Relaxed structures: C4H10N2O4

Biaxial strain was applied to C4H10N2O4 in the (010) plane. Positive strain is tensile. The atoms and the rest of the lattice relaxed, so that the only stress is the imposed one.

C4H10N2O4 (Pccn), relaxed in r2SCAN+D3(BJ):
{"group": "Pccn", "cell": {"a": 7.62, "b": 8.54, "c": 10.221}, "sites": [["C", "8e", 0.1011, 0.0079, 0.7196], ["C", "8e", 0.1882, 0.6175, 0.1362], ["H", "8e", 0.098, 0.66, 0.0617], ["H", "8e", 0.147, 0.7111, 0.7761], ["H", "8e", 0.1587, 0.1967, 0.5328], ["H", "8e", 0.1891, 0.1648, 0.9152], ["H", "8e", 0.1988, 0.5678, 0.5853], ["N", "4c", 0.25, 0.25, 0.4713], ["N", "4d", 0.25, 0.75, 0.2169], ["O", "8e", 0.035, 0.121, 0.6564], ["O", "8e", 0.1018, 0.5072, 0.3409]]}

C4H10N2O4 (Pccn), relaxed in rVV10:
{"group": "Pccn", "cell": {"a": 7.64, "b": 8.645, "c": 10.251}, "sites": [["C", "8e", 0.1014, 0.0076, 0.7178], ["C", "8e", 0.1898, 0.6168, 0.1342], ["H", "8e", 0.1006, 0.6579, 0.0581], ["H", "8e", 0.146, 0.7122, 0.775], ["H", "8e", 0.1584, 0.1964, 0.5303], ["H", "8e", 0.1881, 0.1651, 0.9123], ["H", "8e", 0.1951, 0.5675, 0.585], ["N", "4c", 0.25, 0.25, 0.4685], ["N", "4d", 0.25, 0.75, 0.2153], ["O", "8e", 0.0347, 0.1208, 0.6543], ["O", "8e", 0.1012, 0.5074, 0.3401]]}

C4H10N2O4 (Pccn), relaxed in r2SCAN+D3(BJ)-ATM:
{"group": "Pccn", "cell": {"a": 7.638, "b": 8.541, "c": 10.263}, "sites": [["C", "8e", 0.1013, 0.0081, 0.7198], ["C", "8e", 0.1882, 0.6176, 0.1371], ["H", "8e", 0.098, 0.6603, 0.0631], ["H", "8e", 0.1472, 0.711, 0.7764], ["H", "8e", 0.1589, 0.1967, 0.5331], ["H", "8e", 0.1893, 0.1648, 0.916], ["H", "8e", 0.1992, 0.5681, 0.5862], ["N", "4c", 0.25, 0.25, 0.472], ["N", "4d", 0.25, 0.75, 0.2176], ["O", "8e", 0.035, 0.1208, 0.6565], ["O", "8e", 0.1024, 0.5064, 0.3407]]}

C4H10N2O4 (Pccn), -2% biaxial strain in the (010) plane, relaxed in r2SCAN+D3(BJ):
{"group": "Pccn", "cell": {"a": 7.472, "b": 8.667, "c": 10.02}, "sites": [["C", "8e", 0.1026, 0.0052, 0.7193], ["C", "8e", 0.1896, 0.6182, 0.1333], ["H", "8e", 0.0978, 0.658, 0.0565], ["H", "8e", 0.1447, 0.7125, 0.7755], ["H", "8e", 0.1588, 0.1956, 0.5308], ["H", "8e", 0.1864, 0.1665, 0.9112], ["H", "8e", 0.1942, 0.5698, 0.5823], ["N", "4c", 0.25, 0.25, 0.4677], ["N", "4d", 0.25, 0.75, 0.2152], ["O", "8e", 0.0384, 0.1194, 0.6565], ["O", "8e", 0.1017, 0.5118, 0.3428]]}

C4H10N2O4 (Pccn), -2% biaxial strain in the (010) plane, relaxed in rVV10:
{"group": "Pccn", "cell": {"a": 7.486, "b": 8.786, "c": 10.042}, "sites": [["C", "8e", 0.103, 0.0046, 0.7183], ["C", "8e", 0.1906, 0.6179, 0.1319], ["H", "8e", 0.0989, 0.6565, 0.054], ["H", "8e", 0.1436, 0.7133, 0.775], ["H", "8e", 0.1583, 0.1955, 0.529], ["H", "8e", 0.1856, 0.1668, 0.9087], ["H", "8e", 0.1915, 0.5702, 0.5817], ["N", "4c", 0.25, 0.25, 0.4654], ["N", "4d", 0.25, 0.75, 0.2141], ["O", "8e", 0.0385, 0.1188, 0.6551], ["O", "8e", 0.1013, 0.512, 0.343]]}

C4H10N2O4 (Pccn), -2% biaxial strain in the (010) plane, relaxed in r2SCAN+D3(BJ)-ATM:
{"group": "Pccn", "cell": {"a": 7.493, "b": 8.67, "c": 10.056}, "sites": [["C", "8e", 0.1026, 0.0053, 0.7199], ["C", "8e", 0.1892, 0.6185, 0.1344], ["H", "8e", 0.0971, 0.6587, 0.0583], ["H", "8e", 0.145, 0.7122, 0.7761], ["H", "8e", 0.1589, 0.1956, 0.5317], ["H", "8e", 0.1867, 0.1665, 0.9125], ["H", "8e", 0.1953, 0.5702, 0.583], ["N", "4c", 0.25, 0.25, 0.4689], ["N", "4d", 0.25, 0.75, 0.2161], ["O", "8e", 0.0383, 0.119, 0.6568], ["O", "8e", 0.1021, 0.511, 0.343]]}

C4H10N2O4 (Pccn), -1% biaxial strain in the (010) plane, relaxed in r2SCAN+D3(BJ):
{"group": "Pccn", "cell": {"a": 7.549, "b": 8.598, "c": 10.122}, "sites": [["C", "8e", 0.1019, 0.0066, 0.7193], ["C", "8e", 0.1898, 0.6175, 0.1347], ["H", "8e", 0.0999, 0.6581, 0.0582], ["H", "8e", 0.1456, 0.7122, 0.7756], ["H", "8e", 0.1587, 0.1961, 0.5317], ["H", "8e", 0.1878, 0.1655, 0.9133], ["H", "8e", 0.1949, 0.568, 0.585], ["N", "4c", 0.25, 0.25, 0.4695], ["N", "4d", 0.25, 0.75, 0.216], ["O", "8e", 0.0365, 0.1202, 0.6563], ["O", "8e", 0.1015, 0.5097, 0.3417]]}

C4H10N2O4 (Pccn), -1% biaxial strain in the (010) plane, relaxed in rVV10:
{"group": "Pccn", "cell": {"a": 7.562, "b": 8.712, "c": 10.144}, "sites": [["C", "8e", 0.102, 0.0061, 0.7176], ["C", "8e", 0.1904, 0.6172, 0.1327], ["H", "8e", 0.1003, 0.657, 0.0554], ["H", "8e", 0.1448, 0.7128, 0.7747], ["H", "8e", 0.1579, 0.1964, 0.5294], ["H", "8e", 0.1876, 0.1655, 0.9103], ["H", "8e", 0.1929, 0.5685, 0.5833], ["N", "4c", 0.25, 0.25, 0.4668], ["N", "4d", 0.25, 0.75, 0.2144], ["O", "8e", 0.036, 0.1197, 0.6542], ["O", "8e", 0.1013, 0.5096, 0.3412]]}

C4H10N2O4 (Pccn), -1% biaxial strain in the (010) plane, relaxed in r2SCAN+D3(BJ)-ATM:
{"group": "Pccn", "cell": {"a": 7.569, "b": 8.599, "c": 10.159}, "sites": [["C", "8e", 0.1019, 0.0068, 0.7196], ["C", "8e", 0.1897, 0.6175, 0.1355], ["H", "8e", 0.0999, 0.6585, 0.0594], ["H", "8e", 0.1459, 0.7121, 0.7758], ["H", "8e", 0.1589, 0.1961, 0.5321], ["H", "8e", 0.1881, 0.1655, 0.9141], ["H", "8e", 0.1955, 0.5682, 0.5857], ["N", "4c", 0.25, 0.25, 0.4702], ["N", "4d", 0.25, 0.75, 0.2165], ["O", "8e", 0.0365, 0.1201, 0.6565], ["O", "8e", 0.1018, 0.5091, 0.3416]]}

C4H10N2O4 (Pccn), +1% biaxial strain in the (010) plane, relaxed in r2SCAN+D3(BJ):
{"group": "Pccn", "cell": {"a": 7.701, "b": 8.473, "c": 10.326}, "sites": [["C", "8e", 0.1006, 0.0094, 0.7197], ["C", "8e", 0.1881, 0.6169, 0.1378], ["H", "8e", 0.0992, 0.6606, 0.0641], ["H", "8e", 0.1481, 0.7106, 0.7764], ["H", "8e", 0.159, 0.197, 0.5336], ["H", "8e", 0.1901, 0.1641, 0.9172], ["H", "8e", 0.2002, 0.5664, 0.5875], ["N", "4c", 0.25, 0.25, 0.473], ["N", "4d", 0.25, 0.75, 0.2179], ["O", "8e", 0.0336, 0.122, 0.6563], ["O", "8e", 0.1019, 0.5048, 0.3399]]}

C4H10N2O4 (Pccn), +1% biaxial strain in the (010) plane, relaxed in rVV10:
{"group": "Pccn", "cell": {"a": 7.715, "b": 8.581, "c": 10.349}, "sites": [["C", "8e", 0.1006, 0.009, 0.7179], ["C", "8e", 0.1894, 0.6163, 0.1358], ["H", "8e", 0.1013, 0.6587, 0.0606], ["H", "8e", 0.1471, 0.7117, 0.7755], ["H", "8e", 0.1585, 0.1967, 0.5312], ["H", "8e", 0.1892, 0.1644, 0.9142], ["H", "8e", 0.1969, 0.5663, 0.5869], ["N", "4c", 0.25, 0.25, 0.4702], ["N", "4d", 0.25, 0.75, 0.2164], ["O", "8e", 0.0335, 0.1218, 0.6542], ["O", "8e", 0.1005, 0.5051, 0.3392]]}

C4H10N2O4 (Pccn), +1% biaxial strain in the (010) plane, relaxed in r2SCAN+D3(BJ)-ATM:
{"group": "Pccn", "cell": {"a": 7.722, "b": 8.476, "c": 10.364}, "sites": [["C", "8e", 0.1008, 0.0096, 0.7201], ["C", "8e", 0.1881, 0.617, 0.1387], ["H", "8e", 0.0992, 0.661, 0.0655], ["H", "8e", 0.1484, 0.7105, 0.7769], ["H", "8e", 0.1592, 0.197, 0.534], ["H", "8e", 0.1903, 0.1642, 0.9179], ["H", "8e", 0.2006, 0.5667, 0.5884], ["N", "4c", 0.25, 0.25, 0.4737], ["N", "4d", 0.25, 0.75, 0.2186], ["O", "8e", 0.0338, 0.1217, 0.6566], ["O", "8e", 0.1024, 0.504, 0.3399]]}

C4H10N2O4 (Pccn), +2% biaxial strain in the (010) plane, relaxed in r2SCAN+D3(BJ):
{"group": "Pccn", "cell": {"a": 7.777, "b": 8.409, "c": 10.429}, "sites": [["C", "8e", 0.1003, 0.011, 0.7199], ["C", "8e", 0.1882, 0.6162, 0.1394], ["H", "8e", 0.1004, 0.661, 0.0664], ["H", "8e", 0.149, 0.7103, 0.7768], ["H", "8e", 0.1592, 0.1973, 0.5342], ["H", "8e", 0.1912, 0.1635, 0.9187], ["H", "8e", 0.2012, 0.5651, 0.5896], ["N", "4c", 0.25, 0.25, 0.4744], ["N", "4d", 0.25, 0.75, 0.2189], ["O", "8e", 0.0328, 0.1231, 0.6565], ["O", "8e", 0.1019, 0.5025, 0.339]]}

C4H10N2O4 (Pccn), +2% biaxial strain in the (010) plane, relaxed in rVV10:
{"group": "Pccn", "cell": {"a": 7.791, "b": 8.515, "c": 10.452}, "sites": [["C", "8e", 0.1001, 0.0104, 0.718], ["C", "8e", 0.1894, 0.6157, 0.1372], ["H", "8e", 0.1027, 0.6592, 0.0627], ["H", "8e", 0.1481, 0.7113, 0.7758], ["H", "8e", 0.1587, 0.197, 0.5318], ["H", "8e", 0.1903, 0.1637, 0.9157], ["H", "8e", 0.198, 0.5649, 0.5891], ["N", "4c", 0.25, 0.25, 0.4716], ["N", "4d", 0.25, 0.75, 0.2173], ["O", "8e", 0.032, 0.1226, 0.6541], ["O", "8e", 0.1005, 0.5029, 0.3382]]}

C4H10N2O4 (Pccn), +2% biaxial strain in the (010) plane, relaxed in r2SCAN+D3(BJ)-ATM:
{"group": "Pccn", "cell": {"a": 7.798, "b": 8.414, "c": 10.467}, "sites": [["C", "8e", 0.1006, 0.0112, 0.7205], ["C", "8e", 0.1881, 0.6164, 0.1404], ["H", "8e", 0.1003, 0.6614, 0.068], ["H", "8e", 0.1493, 0.7102, 0.7774], ["H", "8e", 0.1595, 0.1973, 0.5348], ["H", "8e", 0.1914, 0.1636, 0.9197], ["H", "8e", 0.2018, 0.5655, 0.5906], ["N", "4c", 0.25, 0.25, 0.4752], ["N", "4d", 0.25, 0.75, 0.2198], ["O", "8e", 0.0331, 0.1228, 0.6569], ["O", "8e", 0.1025, 0.5018, 0.3391]]}

C4H10N2O4 (Pccn), +2% biaxial strain in the (010) plane, other dimensions held, relaxed in r2SCAN+D3(BJ):
{"group": "Pccn", "cell": {"a": 7.777, "b": 8.534, "c": 10.429}, "sites": [["C", "8e", 0.1026, 0.0093, 0.722], ["C", "8e", 0.1889, 0.6176, 0.1416], ["H", "8e", 0.1006, 0.6612, 0.0688], ["H", "8e", 0.149, 0.7109, 0.7788], ["H", "8e", 0.1601, 0.1968, 0.5358], ["H", "8e", 0.1906, 0.165, 0.9204], ["H", "8e", 0.2001, 0.5681, 0.5918], ["N", "4c", 0.25, 0.25, 0.476], ["N", "4d", 0.25, 0.75, 0.2212], ["O", "8e", 0.0359, 0.1199, 0.6582], ["O", "8e", 0.105, 0.5031, 0.3412]]}

C4H10N2O4 (Pccn), +2% biaxial strain in the (010) plane, other dimensions held, relaxed in rVV10:
{"group": "Pccn", "cell": {"a": 7.791, "b": 8.647, "c": 10.452}, "sites": [["C", "8e", 0.1022, 0.0087, 0.7198], ["C", "8e", 0.1891, 0.6175, 0.1393], ["H", "8e", 0.1008, 0.6604, 0.0658], ["H", "8e", 0.1483, 0.7112, 0.7777], ["H", "8e", 0.1594, 0.1969, 0.5332], ["H", "8e", 0.1901, 0.1651, 0.9172], ["H", "8e", 0.1986, 0.5687, 0.5898], ["N", "4c", 0.25, 0.25, 0.473], ["N", "4d", 0.25, 0.75, 0.2194], ["O", "8e", 0.0346, 0.119, 0.6554], ["O", "8e", 0.1041, 0.5031, 0.3401]]}
